Monoclinic La4ZnCd2HgSi4 from first principles

La4ZnCd2HgSi4 was modelled from LaZnSi (I41md) by making a 1 + 1 superlattice of Zn and Cd (110) planes (on the ordered crystal's own axes), then replacing 50% of the Zn by Hg in an ordered pattern.

The geometry is from PBEsol (VASP, 450 eV cutoff) under symmetry constraints. Values from the machine-learned potential PET-MAD-S 1.6 and r2SCAN (VASP) follow a separate relaxation.

Computing times, on virtual CPUs of a shared Intel Xeon server
Method | k-points | One run
PBEsol (VASP) | 5×5×5 | 3.8 min on 6 CPUs
TM (VASP) | 5×5×5 | 43 min on 8 CPUs
r2SCAN (VASP) | 5×5×5 | 23 min on 16 CPUs
PET-MAD-S 1.6 | n/a | under 1 s on 1 CPU
One run is the wall time to compute the 12-atom cell from scratch, at fixed geometry with those k-points, plus any analysis of its bands, orbitals and charges, which differs between methods.

The density of states is a broadened average over interpolated bands, and can be 20% or more from the value at the Fermi level itself.

The crystal is monoclinic (C2). Its primitive cell in fractional coordinates:
a, b, c = 6.116, 6.112, 8.166 Å; α, β, γ = 90.43°, 111.99°, 88.86°
Si 0.4038 0.0116 0.8295
Si 0.9257 0.4884 0.8295
Si 0.4157 0.75 0.3313
Si 0.9243 0.25 0.3487
Cd 0.0776 0.4987 0.1666
Cd 0.589 0.0013 0.1666
Hg 0.5836 0.75 0.6671
Zn 0.082 0.25 0.664
La 0.9984 0.9995 0.9929
La 0.4944 0.5005 0.9929
La 0.0027 0.75 0.5055
La 0.5024 0.25 0.5047

Property | PBEsol | PET-MAD-S 1.6 | r2SCAN
Formation energy (eV/atom) | −0.569 | −0.613 | −0.614
Volume per atom (Å³) | 23.59 | 24.39 | 24.44
Bulk modulus (GPa) | n/a | 70 | n/a
Density of states within 0.4 eV of E_F (states/eV per atom) | 0.62 | n/a | 0.55

It has no band gap in PBEsol. PBEsol in the program GPAW has no result, as it didn't converge within the allowed steps.

At 0 K, PET-MAD-S 1.6 finds no imaginary vibration in a supercell of 48 atoms.